Relaxed structures: MnFe3

The crystal structure of MnFe3 was changed from P2/m to P-6m2 or P4/mmm. The composition was held, and the atoms and the lattice relaxed within each structure's symmetry.

MnFe3 (P-6m2), relaxed in PBEsol (VASP):
{"group": "P-6m2", "cell": {"a": 2.436, "c": 7.715}, "sites": [["Fe", "1f", "2/3", "1/3", 0.5], ["Fe", "2h", "1/3", "2/3", 0.2509], ["Mn", "1e", "2/3", "1/3", 0]]}
